Relaxed structures: NaMgSb

A uniaxial stress strained NaMgSb along [110]. Positive strain is tensile. The atoms and the rest of the lattice relaxed, so that the only stress is the imposed one.

NaMgSb (P4/nmm), -2% uniaxial strain along [110], relaxed in PBEsol (VASP):
{"group": "Cmme", "cell": {"a": 6.39, "b": 6.582, "c": 7.649}, "sites": [["Mg", "4a", 0.25, 0, 0], ["Na", "4g", 0, 0.25, 0.6427], ["Sb", "4g", 0, 0.25, 0.2286]]}

NaMgSb (P4/nmm), -1% uniaxial strain along [110], relaxed in PBEsol (VASP):
{"group": "Cmme", "cell": {"a": 6.455, "b": 6.551, "c": 7.636}, "sites": [["Mg", "4a", 0.25, 0, 0], ["Na", "4g", 0, 0.25, 0.643], ["Sb", "4g", 0, 0.25, 0.2284]]}

NaMgSb (P4/nmm), -1% uniaxial strain along [110], relaxed in LAK (VASP):
{"group": "Cmme", "cell": {"a": 6.488, "b": 6.61, "c": 7.724}, "sites": [["Mg", "4a", 0.25, 0, 0], ["Na", "4g", 0, 0.25, 0.6442], ["Sb", "4g", 0, 0.25, 0.2288]]}

NaMgSb (P4/nmm), +1% uniaxial strain along [110], relaxed in PBEsol (VASP):
{"group": "Cmme", "cell": {"a": 6.491, "b": 6.585, "c": 7.611}, "sites": [["Mg", "4a", 0.25, 0, 0], ["Na", "4g", 0, 0.25, 0.3568], ["Sb", "4g", 0, 0.25, 0.7722]]}

NaMgSb (P4/nmm), +2% uniaxial strain along [110], relaxed in PBEsol (VASP):
{"group": "Cmme", "cell": {"a": 6.463, "b": 6.651, "c": 7.599}, "sites": [["Mg", "4a", 0.25, 0, 0], ["Na", "4g", 0, 0.25, 0.3567], ["Sb", "4g", 0, 0.25, 0.7726]]}

NaMgSb (P4/nmm), +2% uniaxial strain along [110], relaxed in LDA (GPAW):
{"group": "Cmme", "cell": {"a": 6.363, "b": 6.549, "c": 7.463}, "sites": [["Mg", "4a", 0.25, 0, 0], ["Na", "4g", 0, 0.25, 0.3577], ["Sb", "4g", 0, 0.25, 0.7713]]}

NaMgSb (P4/nmm), +2% uniaxial strain along [110], relaxed in LAK (VASP):
{"group": "Cmme", "cell": {"a": 6.491, "b": 6.685, "c": 7.697}, "sites": [["Mg", "4a", 0.25, 0, 0], ["Na", "4g", 0, 0.25, 0.3556], ["Sb", "4g", 0, 0.25, 0.7718]]}

NaMgSb (P4/nmm), +2% uniaxial strain along [110], other dimensions held, relaxed in PBEsol (VASP):
{"group": "Cmme", "cell": {"a": 6.52, "b": 6.651, "c": 7.623}, "sites": [["Mg", "4a", 0.25, 0, 0], ["Na", "4g", 0, 0.25, 0.3568], ["Sb", "4g", 0, 0.25, 0.7736]]}

NaMgSb (P4/nmm), +2% uniaxial strain along [110], other dimensions held, relaxed in LAK (VASP):
{"group": "Cmme", "cell": {"a": 6.554, "b": 6.685, "c": 7.717}, "sites": [["Mg", "4a", 0.25, 0, 0], ["Na", "4g", 0, 0.25, 0.368], ["Sb", "4g", 0, 0.25, 0.7742]]}
